Computed properties of SnSc2Se2Te2 (P1)

SnSc2Se2Te2 was modelled from SnSb2Se2Te2 (Imm2; itself made from GeSb2Te4 by substitution) by replacing Sb by Sc, then rearranging the Sn and Sc atoms into a pattern of space group P1.

Method
VASP relaxed the cell in r2SCAN, with PBE PAW potentials (Sc_sv, Se, Sn_d, Te), a 450 eV cutoff, Gaussian smearing of 0.02 eV. A copy was also relaxed with the hybrid HSE06 (VASP).

Computing times, on virtual CPUs of a shared Intel Xeon server
Method | k-points | One run
r2SCAN (VASP) | 4×4×3 | 5.3 min on 4 CPUs
revTPSS (VASP) | 4×4×3 | 12 min on 2 CPUs
mTASK (VASP) | 4×4×3 | 40 min on 2 CPUs
HSE06 (VASP) | 3×3×2 | 20 min on 16 CPUs
LC-ωPBE (VASP) | 2×2×2 | 5.6 min on 12 CPUs
One run is the wall time to compute the 14-atom cell from scratch, at fixed geometry with those k-points, plus any analysis of its bands, orbitals and charges, which differs between methods. Semilocal runs correct the energies, forces and stresses of HSE06 (VASP) for a coarse k-mesh, and a single run's time leaves them out.

Spin-orbit coupling is left out of the properties listed below, though the crystal holds Te. The HSE06 k-mesh is coarse, which can put its gap about 0.05 eV off.

Properties
Method | Band gap (eV) | Formation energy (eV/atom) | Volume per atom (Å³)
r2SCAN | 0.24 | −1.154 | 28.52
HSE06 | 0.62 | −1.144 | 28.33

LC-ωPBE typically makes a semiconductor's gap 4.5 eV too wide. The hybrid LC-ωPBE in the program VASP disagrees on the band gap, giving 4.49 eV. PBEsol in the program GPAW has no result, as it didn't converge within the allowed steps.

Stability
At 0 K, the machine-learned potential SevenNet-0+D3(BJ) finds no imaginary vibration in a supercell of 56 atoms. In r2SCAN another ordering, of space group C2, lies 20 meV/atom lower.

Structure
The crystal is triclinic (P1). Its primitive cell in POSCAR format:
SnSc2Se2Te2
1.0
-2.9287 2.9817 -5.709
2.7754 -3.0064 -5.645
-5.8792 -6.1586 -0.0901
Se Sn Sc Te
4 2 4 4
Direct
0.7341 0.2426 0.7166
0.2425 0.7787 0.2884
0.273 0.2681 0.0233
0.7378 0.7636 0.4873
0.0158 0.9681 0.0175
0.0099 0.4851 0.7601
0.5061 0.5163 0.495
0.5349 0.4365 0.9526
0.9821 0.994 0.4977
0.4886 0.0061 0.2609
0.716 0.7528 0.0119
0.2389 0.264 0.4908
0.2761 0.7581 0.7445
0.7442 0.2659 0.2532